Relaxed structures: NbVCr4

In NbVCr4, a fraction x of the V atoms was replaced by Mo. Every composition used one cell of 24 atoms with 4 of these sites, and the atoms and the lattice relaxed.

NbVCr4 (F-43m), relaxed in r2SCAN (VASP):
{"group": "F-43m", "cell": {"a": 6.779}, "sites": [["Cr", "16e", 0.1247, 0.1247, 0.8753], ["Nb", "4b", 0, 0, 0.5], ["V", "4c", 0.25, 0.25, 0.25]]}

NbVCr4 (F-43m), relaxed in PBEsol (VASP):
{"group": "F-43m", "cell": {"a": 6.751}, "sites": [["Cr", "16e", 0.1248, 0.1248, 0.8752], ["Nb", "4b", 0, 0, 0.5], ["V", "4c", 0.25, 0.25, 0.25]]}

Nb4V3MoCr16 (P-43m), relaxed in PBEsol (VASP):
{"group": "P-43m", "cell": {"a": 6.763}, "sites": [["Cr", "4e", 0.1251, 0.1251, 0.1251], ["Cr", "12i", 0.1237, 0.374, 0.374], ["Mo", "1b", 0.5, 0.5, 0.5], ["Nb", "4e", 0.2489, 0.2489, 0.7511], ["V", "3d", 0, 0, 0.5]]}

Nb2VMoCr8 (P-4m2), relaxed in r2SCAN (VASP):
{"group": "P-4m2", "cell": {"a": 4.811, "c": 6.805}, "sites": [["Cr", "4j", 0, 0.2519, 0.3765], ["Cr", "4k", 0.2511, 0.5, 0.1269], ["Mo", "1a", 0, 0, 0], ["Nb", "2g", 0, 0.5, 0.7476], ["V", "1c", 0.5, 0.5, 0.5]]}

Nb2VMoCr8 (P-4m2), relaxed in PBEsol (VASP):
{"group": "P-4m2", "cell": {"a": 4.791, "c": 6.774}, "sites": [["Cr", "4j", 0, 0.2517, 0.3764], ["Cr", "4k", 0.2511, 0.5, 0.1267], ["Mo", "1a", 0, 0, 0], ["Nb", "2g", 0, 0.5, 0.7478], ["V", "1c", 0.5, 0.5, 0.5]]}

Nb4VMo3Cr16 (P-43m), relaxed in PBEsol (VASP):
{"group": "P-43m", "cell": {"a": 6.786}, "sites": [["Cr", "4e", 0.3749, 0.3749, 0.6251], ["Cr", "12i", 0.1244, 0.1244, 0.6265], ["Mo", "3c", 0, 0.5, 0.5], ["Nb", "4e", 0.2489, 0.2489, 0.2489], ["V", "1a", 0, 0, 0]]}

NbMoCr4 (F-43m), relaxed in r2SCAN (VASP):
{"group": "F-43m", "cell": {"a": 6.828}, "sites": [["Cr", "16e", 0.1249, 0.1249, 0.8751], ["Mo", "4c", 0.25, 0.25, 0.25], ["Nb", "4b", 0, 0, 0.5]]}

NbMoCr4 (F-43m), relaxed in PBEsol (VASP):
{"group": "F-43m", "cell": {"a": 6.798}, "sites": [["Cr", "16e", 0.1249, 0.1249, 0.8751], ["Mo", "4c", 0.25, 0.25, 0.25], ["Nb", "4b", 0, 0, 0.5]]}
